Crystal record: K2PdTe2 (Cmc21)

This crystal was derived from Na2PdSe2 (Cmc21) by replacing Na by K, then replacing Se by Te.

Our DFT code relaxed the cell in HSE06, with our DFT code's soft PAW datasets, plane waves to 420 eV, Gaussian smearing of 0.02 eV, and energies, forces and stresses corrected to twice the k-points along each axis by r2SCAN's change. A copy was also relaxed with r2SCAN (our DFT code) and r2SCAN+SOC (our DFT code).

Computing times, on virtual CPUs of a shared AMD EPYC server
Method | k-points | One run
HSE06 (our DFT code) | 6×6×2 | 1.8 min on 4 CPUs
r2SCAN (our DFT code) | 8×8×2 | 3.1 min on 1 CPU
r2SCAN+SOC (our DFT code) | 8×8×2 | 2.1 min on 4 CPUs
SCAN+rVV10 (VASP) | 8×8×2 | not given
r2SCANh (VASP) | 4×4×1 | not given
One run is the wall time to compute the 10-atom cell from scratch, at fixed geometry with those k-points, plus any analysis of its bands, orbitals and charges, which differs between methods. Semilocal runs correct the energies, forces and stresses of HSE06 (our DFT code) for a coarse k-mesh, and a single run's time leaves them out.

The HSE06 k-mesh is coarse, which can put its gap about 0.05 eV off.

The crystal is orthorhombic (Cmc21). Its primitive cell in fractional coordinates:
a, b, c = 6.712, 6.712, 13.165 Å; α, β, γ = 90°, 90°, 145.03°
K 0.9306 0.0694 0.0049
K 0.0694 0.9306 0.5049
K 0.6764 0.3236 0.222
K 0.3236 0.6764 0.722
Te 0.9475 0.0525 0.27
Te 0.0525 0.9475 0.77
Te 0.7935 0.2065 0.4852
Te 0.2065 0.7935 0.9852
Pd 0.6293 0.3707 0.8778
Pd 0.3707 0.6293 0.3778

At 0 K, PBEsol in our DFT code finds no imaginary vibration at the zone centre, though the machine-learned potential MACE-MPA-0 finds a vibration that is very soft or unstable.

Property | Method and value
Band gap (eV) | HSE06 gives 1.58, r2SCAN gives 1.08, r2SCAN+SOC gives 1.02
Formation energy (eV/atom) | HSE06 gives −0.960, r2SCAN gives −0.935, r2SCAN+SOC gives −0.927
Volume per atom (Å³) | HSE06 gives 33.99, r2SCAN gives 33.75, r2SCAN+SOC gives 33.76
Bulk modulus (GPa) | HSE06 gives 23, r2SCAN gives 24
Harmonic-mean electron mass (m_e) | r2SCAN gives 0.519, r2SCAN+SOC gives 0.526
Harmonic-mean hole mass (m_e) | r2SCAN gives 1.49, r2SCAN+SOC gives 1.34

In HSE06 the gap is indirect.